Relaxed structures: SrNi2Zn3

In SrNi2Zn3, every Zn atom was replaced by Cu, Ga or In. Each began in the structure of SrNi2Zn3, and the atoms and the lattice relaxed within its symmetry.

SrNi2Zn3 (P6/mmm), relaxed in WC (GPAW):
{"group": "P6/mmm", "cell": {"a": 5.393, "c": 3.847}, "sites": [["Ni", "2c", "1/3", "2/3", 0], ["Sr", "1a", 0, 0, 0], ["Zn", "3g", 0, 0.5, 0.5]]}

SrNi2Zn3 (P6/mmm), relaxed in MS0 (VASP):
{"group": "P6/mmm", "cell": {"a": 5.439, "c": 3.815}, "sites": [["Ni", "2c", "1/3", "2/3", 0], ["Sr", "1a", 0, 0, 0], ["Zn", "3g", 0, 0.5, 0.5]]}

SrNi2Zn3 (P6/mmm), relaxed in LAK (VASP):
{"group": "P6/mmm", "cell": {"a": 5.509, "c": 3.956}, "sites": [["Ni", "2c", "1/3", "2/3", 0], ["Sr", "1a", 0, 0, 0], ["Zn", "3g", 0, 0.5, 0.5]]}

SrNi2Zn3 (P6/mmm), relaxed in BLYP (SIESTA):
{"group": "P6/mmm", "cell": {"a": 5.542, "c": 3.968}, "sites": [["Ni", "2c", "1/3", "2/3", 0], ["Sr", "1a", 0, 0, 0], ["Zn", "3g", 0, 0.5, 0.5]]}

SrNi2Cu3 (P6/mmm), relaxed in PBEsol (our DFT code):
{"group": "P6/mmm", "cell": {"a": 5.055, "c": 3.941}, "sites": [["Cu", "3g", 0, 0.5, 0.5], ["Ni", "2c", "1/3", "2/3", 0], ["Sr", "1a", 0, 0, 0]]}

SrNi2Cu3 (P6/mmm), relaxed in WC (GPAW):
{"group": "P6/mmm", "cell": {"a": 5.084, "c": 3.949}, "sites": [["Cu", "3g", 0, 0.5, 0.5], ["Ni", "2c", "1/3", "2/3", 0], ["Sr", "1a", 0, 0, 0]]}

SrNi2Cu3 (P6/mmm), relaxed in MS0 (VASP):
{"group": "P6/mmm", "cell": {"a": 5.103, "c": 3.915}, "sites": [["Cu", "3g", 0, 0.5, 0.5], ["Ni", "2c", "1/3", "2/3", 0], ["Sr", "1a", 0, 0, 0]]}

SrNi2Cu3 (P6/mmm), relaxed in LAK (VASP):
{"group": "P6/mmm", "cell": {"a": 5.211, "c": 4.025}, "sites": [["Cu", "3g", 0, 0.5, 0.5], ["Ni", "2c", "1/3", "2/3", 0], ["Sr", "1a", 0, 0, 0]]}

SrNi2Cu3 (P6/mmm), relaxed in BLYP (SIESTA):
{"group": "P6/mmm", "cell": {"a": 5.276, "c": 4.035}, "sites": [["Cu", "3g", 0, 0.5, 0.5], ["Ni", "2c", "1/3", "2/3", 0], ["Sr", "1a", 0, 0, 0]]}

SrNi2Ga3 (P6/mmm), relaxed in PBEsol (our DFT code):
{"group": "P6/mmm", "cell": {"a": 5.45, "c": 3.835}, "sites": [["Ga", "3g", 0, 0.5, 0.5], ["Ni", "2c", "1/3", "2/3", 0], ["Sr", "1a", 0, 0, 0]]}

SrNi2Ga3 (P6/mmm), relaxed in WC (GPAW):
{"group": "P6/mmm", "cell": {"a": 5.489, "c": 3.838}, "sites": [["Ga", "3g", 0, 0.5, 0.5], ["Ni", "2c", "1/3", "2/3", 0], ["Sr", "1a", 0, 0, 0]]}

SrNi2Ga3 (P6/mmm), relaxed in MS0 (VASP):
{"group": "P6/mmm", "cell": {"a": 5.536, "c": 3.794}, "sites": [["Ga", "3g", 0, 0.5, 0.5], ["Ni", "2c", "1/3", "2/3", 0], ["Sr", "1a", 0, 0, 0]]}

SrNi2Ga3 (P6/mmm), relaxed in LAK (VASP):
{"group": "P6/mmm", "cell": {"a": 5.539, "c": 3.959}, "sites": [["Ga", "3g", 0, 0.5, 0.5], ["Ni", "2c", "1/3", "2/3", 0], ["Sr", "1a", 0, 0, 0]]}

SrNi2Ga3 (P6/mmm), relaxed in BLYP (SIESTA):
{"group": "P6/mmm", "cell": {"a": 5.671, "c": 3.925}, "sites": [["Ga", "3g", 0, 0.5, 0.5], ["Ni", "2c", "1/3", "2/3", 0], ["Sr", "1a", 0, 0, 0]]}

SrNi2In3 (P6/mmm), unstable to distortion according to a learned potential, relaxed in PBEsol (our DFT code):
{"group": "P6/mmm", "cell": {"a": 6.014, "c": 3.942}, "sites": [["In", "3g", 0, 0.5, 0.5], ["Ni", "2c", "1/3", "2/3", 0], ["Sr", "1a", 0, 0, 0]]}

SrNi2In3 (P6/mmm), unstable to distortion according to a learned potential, relaxed in WC (GPAW):
{"group": "P6/mmm", "cell": {"a": 6.032, "c": 3.928}, "sites": [["In", "3g", 0, 0.5, 0.5], ["Ni", "2c", "1/3", "2/3", 0], ["Sr", "1a", 0, 0, 0]]}

SrNi2In3 (P6/mmm), unstable to distortion according to a learned potential, relaxed in MS0 (VASP):
{"group": "P6/mmm", "cell": {"a": 6.055, "c": 3.948}, "sites": [["In", "3g", 0, 0.5, 0.5], ["Ni", "2c", "1/3", "2/3", 0], ["Sr", "1a", 0, 0, 0]]}

SrNi2In3 (P6/mmm), unstable to distortion according to a learned potential, relaxed in LAK (VASP):
{"group": "P6/mmm", "cell": {"a": 6.147, "c": 4.1}, "sites": [["In", "3g", 0, 0.5, 0.5], ["Ni", "2c", "1/3", "2/3", 0], ["Sr", "1a", 0, 0, 0]]}

SrNi2In3 (P6/mmm), unstable to distortion according to a learned potential, relaxed in BLYP (SIESTA):
{"group": "P6/mmm", "cell": {"a": 6.271, "c": 4.064}, "sites": [["In", "3g", 0, 0.5, 0.5], ["Ni", "2c", "1/3", "2/3", 0], ["Sr", "1a", 0, 0, 0]]}

SrNi2Cu3 (P6/mmm), held on the lattice of SrNi2Zn3, spin-polarized, relaxed in r2SCAN (our DFT code):
{"group": "P6/mmm", "cell": {"a": 5.435, "c": 3.844}, "sites": [["Cu", "3g", 0, 0.5, 0.5], ["Ni", "2c", "1/3", "2/3", 0], ["Sr", "1a", 0, 0, 0]]}

SrNi2Cu3 (P6/mmm), held on the lattice of SrNi2Zn3, spin-polarized, relaxed in PBEsol (our DFT code):
{"group": "P6/mmm", "cell": {"a": 5.381, "c": 3.84}, "sites": [["Cu", "3g", 0, 0.5, 0.5], ["Ni", "2c", "1/3", "2/3", 0], ["Sr", "1a", 0, 0, 0]]}

SrNi2Cu3 (P6/mmm), held on the lattice of SrNi2Zn3, spin-polarized, relaxed in WC (GPAW):
{"group": "P6/mmm", "cell": {"a": 5.393, "c": 3.847}, "sites": [["Cu", "3g", 0, 0.5, 0.5], ["Ni", "2c", "1/3", "2/3", 0], ["Sr", "1a", 0, 0, 0]]}

SrNi2Cu3 (P6/mmm), held on the lattice of SrNi2Zn3, spin-polarized, relaxed in MS0 (VASP):
{"group": "P6/mmm", "cell": {"a": 5.439, "c": 3.815}, "sites": [["Cu", "3g", 0, 0.5, 0.5], ["Ni", "2c", "1/3", "2/3", 0], ["Sr", "1a", 0, 0, 0]]}

SrNi2Cu3 (P6/mmm), held on the lattice of SrNi2Zn3, spin-polarized, relaxed in LAK (VASP):
{"group": "P6/mmm", "cell": {"a": 5.509, "c": 3.956}, "sites": [["Cu", "3g", 0, 0.5, 0.5], ["Ni", "2c", "1/3", "2/3", 0], ["Sr", "1a", 0, 0, 0]]}

SrNi2Cu3 (P6/mmm), held on the lattice of SrNi2Zn3, spin-polarized, relaxed in BLYP (SIESTA):
{"group": "P6/mmm", "cell": {"a": 5.542, "c": 3.967}, "sites": [["Cu", "3g", 0, 0.5, 0.5], ["Ni", "2c", "1/3", "2/3", 0], ["Sr", "1a", 0, 0, 0]]}
